Relaxed structures: LaY2LuO6

In LaY2LuO6, one Y atom in 6 (site 1 of 2) was replaced by Al or Zr. All runs used one cell of 30 atoms, in which the atoms and the lattice relaxed.

LaY2LuO6 (R3), relaxed in PBEsol (VASP):
{"group": "R3", "cell": {"a": 5.83, "c": 14.908}, "sites": [["La", "3a", 0, 0, 0.3704], ["Lu", "3a", 0, 0, 0.642], ["O", "9b", 0.0148, 0.3084, 0.2463], ["O", "9b", 0.0316, 0.7359, 0.748], ["Y", "3a", 0, 0, 0.1454], ["Y", "3a", 0, 0, 0.8593]]}

Al substituting for Y (site 1 of 2) in LaY2LuO6 (R3), 1 in 6, relaxed in PBEsol (VASP):
30
Lattice="-5.7535 0 0 2.8768 -4.9827 0 0 0 14.8139" pbc="T T T"
La -2.877 -1.661 0.542
O 0.9 -4.64 1.156
O -1.592 -3.442 1.156
O 0.692 -1.883 1.156
Y 0 0 2.038
Y 0 -3.322 2.816
O -3.653 -3.442 3.588
O -0.946 -1.442 3.588
O -4.031 -0.098 3.588
Lu -2.877 -1.661 4.553
La 0 0 5.426
O -1.918 -2.978 6.142
O -4.497 -1.833 6.142
O -2.216 -0.172 6.142
Y 0 -3.322 7.158
Y -2.877 -1.661 7.803
O -0.907 -4.802 8.67
O 1.735 -3.367 8.67
O -0.828 -1.797 8.67
Lu 0 0 9.582
La 0 -3.322 10.547
O -2.214 -3.583 11.222
O -4.873 -1.274 11.222
O -1.543 -0.126 11.222
Y -2.877 -1.661 12.104
Al 0 0 12.581
O -3.695 -3.385 13.462
O -0.974 -1.507 13.462
O -3.961 -0.09 13.462
Lu 0 -3.322 14.333

Zr substituting for Y (site 1 of 2) in LaY2LuO6 (R3), 1 in 6, spin-polarized, relaxed in PBEsol (VASP):
30
Lattice="-5.8131 0 0 2.9066 -5.0343 0 0 0 14.8853" pbc="T T T"
La -2.907 -1.678 0.532
O 0.939 -4.68 1.197
O -1.616 -3.508 1.197
O 0.677 -1.881 1.197
Y 0 0 2.127
Y 0 -3.356 2.86
O -3.713 -3.489 3.658
O -0.935 -1.471 3.658
O -4.071 -0.074 3.658
Lu -2.907 -1.678 4.573
La 0 0 5.483
O -1.949 -3.004 6.17
O -4.534 -1.844 6.17
O -2.237 -0.186 6.17
Y 0 -3.356 7.122
Y -2.907 -1.678 7.817
O -0.935 -4.838 8.654
O 1.75 -3.425 8.654
O -0.816 -1.806 8.654
Lu 0 0 9.551
La 0 -3.356 10.475
O -2.218 -3.594 11.203
O -4.91 -1.316 11.203
O -1.591 -0.124 11.203
Y -2.907 -1.678 12.143
Zr 0 0 12.718
O -3.789 -3.296 13.577
O -1.064 -1.633 13.577
O -3.866 -0.105 13.577
Lu 0 -3.356 14.504
